Relaxed structures: AuGeP2

Films of AuGeP2 with (110) faces were cut to different thicknesses. Each has the bulk's composition, and bare surfaces. Indices refer to the conventional cell of the ordered crystal (I-42d). The in-plane lattice was held at the bulk's, and all atoms relaxed.

The (110) surface of AuGeP2 (I-42d), 3.9 Å film, relaxed in r2SCAN:
8
Lattice="6.64 0.0305 0 -2.0062 6.3298 0 0 0 14.9937" pbc="T T F"
P 1.058 4.153 6.244
P 5.44 0.891 6.382
Au -0.883 3.102 7.156
Ge 1.491 6.15 7.172
Au 2.437 3.117 7.838
Ge -1.829 6.134 7.822
P 2.12 0.876 8.612
P 4.378 4.168 8.749

The (110) surface of AuGeP2 (I-42d), 3.9 Å film, relaxed in PBEsol:
8
Lattice="6.6385 0.0016 0 -2.0332 6.3195 0 0 0 14.9937" pbc="T T F"
P 1.029 4.125 6.259
P 5.437 0.881 6.354
Au -0.899 3.088 7.167
Ge 1.476 6.127 7.203
Au 2.42 3.089 7.827
Ge -1.843 6.126 7.791
P 2.118 0.88 8.639
P 4.348 4.126 8.734

The (110) surface of AuGeP2 (I-42d), 5.9 Å film, relaxed in r2SCAN:
12
Lattice="6.64 0.0305 0 -2.0062 6.3298 0 0 0 16.9486" pbc="T T F"
P 0.866 3.795 6.306
P 5.471 0.435 6.399
Au 5.408 2.778 6.848
Ge 1.407 5.859 7.032
P 2.094 0.903 8.42
Ge 6.541 0.103 8.474
Au 2.09 3.346 8.474
P 4.416 4.09 8.529
Ge -0.512 3.225 9.917
Au 3.647 0.361 10.101
P 5.896 1.019 10.549
P 1.287 4.373 10.643

The (110) surface of AuGeP2 (I-42d), 5.9 Å film, relaxed in PBEsol:
12
Lattice="6.6385 0.0016 0 -2.0332 6.3195 0 0 0 16.9486" pbc="T T F"
P 0.848 3.759 6.331
P 5.472 0.411 6.393
Au 5.404 2.727 6.879
Ge 1.383 5.836 7.079
P 2.084 0.916 8.44
Ge 6.526 0.083 8.474
Au 2.062 3.336 8.474
P 4.373 4.056 8.509
Ge -0.525 3.216 9.87
Au 3.666 0.341 10.07
P 5.892 0.987 10.555
P 1.287 4.362 10.617

The (110) surface of AuGeP2 (I-42d), 7.8 Å film, relaxed in r2SCAN:
16
Lattice="6.64 0.0305 0 -2.0062 6.3298 0 0 0 18.9035" pbc="T T F"
P 0.841 3.963 6.303
P 5.601 0.515 6.387
Au 5.516 2.828 6.966
Ge 1.557 5.956 7.13
Au 2.276 3.619 8.209
Ge 0.14 0.156 8.391
P 2.311 1.064 8.465
P 4.615 4.19 8.624
P 5.618 1.025 10.279
P 1.308 4.229 10.438
Ge -0.863 3.321 10.512
Au 3.28 0.454 10.695
Ge 2.56 2.791 11.773
Au 4.513 5.993 11.937
P 4.598 3.68 12.516
P 1.844 0.798 12.6

The (110) surface of AuGeP2 (I-42d), 7.8 Å film, relaxed in PBEsol:
16
Lattice="6.6385 0.0016 0 -2.0332 6.3195 0 0 0 18.9035" pbc="T T F"
P 5.594 0.501 6.373
P 0.809 3.902 6.354
Au 5.467 2.781 7.024
Ge 1.539 5.913 7.158
Au 2.284 3.574 8.234
Ge 0.144 0.192 8.38
P 2.332 1.073 8.485
P 4.588 4.189 8.645
P 5.605 1.029 10.259
P 1.315 4.233 10.418
Ge -0.873 3.352 10.523
Au 3.3 0.414 10.67
Ge 2.555 2.754 11.745
Au 4.451 5.94 11.879
P 1.826 0.742 12.549
P 4.578 3.661 12.53

The (110) surface of AuGeP2 (I-42d), 9.8 Å film, relaxed in r2SCAN:
20
Lattice="6.64 0.0305 0 -2.0062 6.3298 0 0 0 20.8584" pbc="T T F"
P 0.833 3.904 6.314
P 5.517 0.405 6.434
Au 5.526 2.728 6.916
Ge 1.442 5.926 7.115
Au 2.202 3.444 8.227
Ge 0.021 0.032 8.455
P 2.17 0.98 8.482
P 4.546 4.042 8.577
Au 3.245 0.07 10.429
P 5.559 0.801 10.397
Ge -0.948 3.125 10.429
P 1.252 3.973 10.461
P 4.497 3.975 12.281
P 2.049 0.814 12.376
Ge 2.293 3.15 12.403
Au 6.354 0.059 12.631
Ge 3.758 0.021 13.744
Au -0.592 3.414 13.943
P 1.616 4.134 14.424
P 5.497 1.221 14.545

The (110) surface of AuGeP2 (I-42d), 9.8 Å film, relaxed in PBEsol:
20
Lattice="6.6385 0.0016 0 -2.0332 6.3195 0 0 0 20.8584" pbc="T T F"
P 5.514 0.373 6.439
P 0.8 3.871 6.362
Au 5.504 2.669 6.962
Ge 1.417 5.9 7.172
Au 2.197 3.425 8.254
Ge 0.026 0.047 8.461
P 2.175 0.999 8.518
P 4.521 4.015 8.584
Au 3.249 0.052 10.429
P 5.549 0.765 10.404
Ge -0.962 3.12 10.429
P 1.242 3.964 10.454
P 2.018 0.784 12.341
P 4.471 3.948 12.274
Ge 2.266 3.122 12.397
Au 6.355 0.021 12.605
Ge 3.76 0.005 13.686
Au -0.584 3.423 13.896
P 1.605 4.118 14.42
P 5.501 1.214 14.496
